Crystal record: PdPt6Ni5 (Immm)

This crystal was built from CoPt6Ni5 (Immm) by replacing Co by Pd.

Structure relaxed by r2SCAN in the program VASP. Also run on that structure: N12 (VASP). Relaxed separately: PBEsol (Quantum ESPRESSO) and the machine-learned potential PET-OMat-S.

Computing times, on virtual CPUs of a shared Intel Xeon server
Method | k-points | One run
r2SCAN (VASP) | 9×9×9 | not given
PBEsol (Quantum ESPRESSO) | 9×9×9 | 17 min on 16 CPUs
N12 (VASP) | 9×9×9 | not given
PET-OMat-S | n/a | under 1 s on 1 CPU
One run is the wall time to compute the 12-atom cell from scratch, at fixed geometry with those k-points, plus any analysis of its bands, orbitals and charges, which differs between methods.

r2SCAN tends to overstate a metal's moments. N12 is a nonseparable gradient functional of the Minnesota family, fitted to molecules and solids. The density of states is a broadened average over interpolated bands, and can be 20% or more from the value at the Fermi level itself. The spins were started parallel, and another order may lie lower.

The crystal is orthorhombic (Immm). Its primitive cell in POSCAR format:
PdPt6Ni5
1.0
3.8463 0 0
-1.9231 3.6625 5.7513
1.9231 -3.6625 5.7513
Pd Ni Pt
1 5 6
Direct
0 0 0
0.5 0.5 0.5
0 0.3271 0.3271
0 0.6729 0.6729
0.5 0.1639 0.1639
0.5 0.8361 0.8361
0.234 0.734 0.266
0.766 0.266 0.734
0.2593 0.4279 0.9093
0.7407 0.5721 0.0907
0.7407 0.9093 0.4279
0.2593 0.0907 0.5721

Property | r2SCAN | PBEsol | PET-OMat-S | N12
Formation energy (eV/atom) | −0.116 | −0.068 | −0.083 | n/a
Spin moment per atom (μB) | 0.58 | 0.48 | n/a | 0.45
Volume per atom (Å³) | 13.50 | 13.16 | 13.69 | n/a
Bulk modulus (GPa) | n/a | n/a | 210 | n/a
Density of states within 0.4 eV of E_F (states/eV per atom) | 1.05 | 1.45 | n/a | 1.50

It has no band gap in r2SCAN, and the states at the Fermi level are mainly Ni d and Pt d.

At 0 K, PET-OMat-S finds no imaginary vibration in a supercell of 24 atoms.